Relaxed structures: MoCrSi2

Films of MoCrSi2 with (001) faces were cut to different thicknesses. Each has the bulk's composition, and bare surfaces. The in-plane lattice was held at the bulk's, and all atoms relaxed.

MoCrSi2 (P21), relaxed in r2SCAN (VASP):
{"group": "P2_1", "cell": {"a": 4.721, "b": 4.733, "c": 4.722, "beta": 90.71}, "sites": [["Cr", "2a", 0.388, 0.3621, 0.6443], ["Mo", "2a", 0.1159, 0.1352, 0.1322], ["Si", "2a", 0.1072, 0.6519, 0.3614], ["Si", "2a", 0.4059, 0.8509, 0.828]]}

The (001) surface of MoCrSi2 (P21), 4.7 Å film, relaxed in r2SCAN (VASP):
8
Lattice="4.7339 0 0 0 4.7202 0 0 0 16.4405" pbc="T T F"
Mo 3.943 0.91 6.699
Si 3.14 3.262 6.708
Si 1.543 0.455 7.446
Cr 0.841 2.93 7.789
Cr 3.208 1.732 8.651
Si 3.91 4.207 8.994
Si 0.774 1.4 9.732
Mo 1.576 3.753 9.741

The (001) surface of MoCrSi2 (P21), 4.7 Å film, relaxed in PBEsol (VASP):
8
Lattice="4.7166 0 0 0 4.7046 0 0 0 16.4405" pbc="T T F"
Mo 3.934 0.897 6.719
Si 3.126 3.242 6.71
Si 1.544 0.463 7.431
Cr 0.83 2.926 7.781
Cr 3.188 1.72 8.66
Si 3.902 4.183 9.01
Si 0.768 1.405 9.73
Mo 1.575 3.75 9.721

The (001) surface of MoCrSi2 (P21), 9.4 Å film, relaxed in r2SCAN (VASP):
16
Lattice="4.7339 0 0 0 4.7202 0 0 0 21.1454" pbc="T T F"
Mo 3.971 0.935 6.712
Si 3.091 3.233 6.742
Si 1.541 0.344 7.412
Cr 0.766 2.763 7.668
Cr 2.978 1.71 8.746
Si 4.083 4.181 8.902
Si 0.74 1.901 9.879
Mo 1.766 4.188 9.905
Mo 4.133 0.416 11.241
Si 3.107 2.703 11.266
Si 1.716 0.423 12.243
Cr 0.611 2.895 12.399
Cr 3.133 1.841 13.477
Si 3.908 4.26 13.733
Si 0.724 1.371 14.404
Mo 1.605 3.669 14.434

The (001) surface of MoCrSi2 (P21), 9.4 Å film, relaxed in PBEsol (VASP):
16
Lattice="4.7166 0 0 0 4.7046 0 0 0 21.1454" pbc="T T F"
Mo 3.958 0.913 6.73
Si 3.048 3.205 6.757
Si 1.534 0.36 7.454
Cr 0.734 2.76 7.63
Cr 3 1.704 8.769
Si 4.074 4.154 8.917
Si 0.754 1.887 9.851
Mo 1.765 4.164 9.915
Mo 4.123 0.425 11.23
Si 3.112 2.701 11.294
Si 1.716 0.435 12.228
Cr 0.642 2.885 12.376
Cr 3.092 1.829 13.516
Si 3.893 4.229 13.691
Si 0.689 1.384 14.388
Mo 1.599 3.676 14.415

The (001) surface of MoCrSi2 (P21), 14.1 Å film, relaxed in r2SCAN (VASP):
24
Lattice="4.7339 0 0 0 4.7202 0 0 0 25.8502" pbc="T T F"
Mo 3.961 0.925 6.719
Si 3.068 3.229 6.737
Si 1.531 0.351 7.423
Cr 0.752 2.782 7.621
Cr 3 1.701 8.735
Si 4.081 4.149 8.913
Si 0.76 1.867 9.824
Mo 1.764 4.163 9.924
Mo 4.108 0.47 11.212
Si 3.065 2.719 11.375
Cr 0.655 2.816 12.243
Si 1.659 0.422 12.266
Cr 3.022 1.73 13.607
Si 4.026 4.124 13.584
Si 0.698 1.827 14.475
Mo 1.741 4.077 14.638
Mo 4.131 0.384 15.926
Si 3.127 2.679 16.026
Si 1.714 0.397 16.938
Cr 0.633 2.845 17.115
Cr 3.119 1.764 18.229
Si 3.898 4.195 18.427
Si 0.701 1.317 19.113
Mo 1.594 3.621 19.131

The (001) surface of MoCrSi2 (P21), 14.1 Å film, relaxed in PBEsol (VASP):
24
Lattice="4.7166 0 0 0 4.7046 0 0 0 25.8502" pbc="T T F"
Mo 3.946 0.901 6.739
Si 3.042 3.198 6.752
Si 1.526 0.356 7.449
Cr 0.732 2.768 7.615
Cr 3.003 1.693 8.76
Si 4.064 4.128 8.929
Si 0.761 1.86 9.828
Mo 1.755 4.147 9.93
Mo 4.093 0.462 11.218
Si 3.063 2.711 11.373
Cr 0.66 2.804 12.243
Si 1.656 0.417 12.264
Cr 3.018 1.727 13.607
Si 4.014 4.113 13.586
Si 0.705 1.82 14.477
Mo 1.734 4.069 14.632
Mo 4.113 0.384 15.92
Si 3.119 2.671 16.022
Si 1.706 0.403 16.921
Cr 0.644 2.838 17.09
Cr 3.09 1.763 18.235
Si 3.884 4.175 18.402
Si 0.683 1.333 19.098
Mo 1.588 3.63 19.111
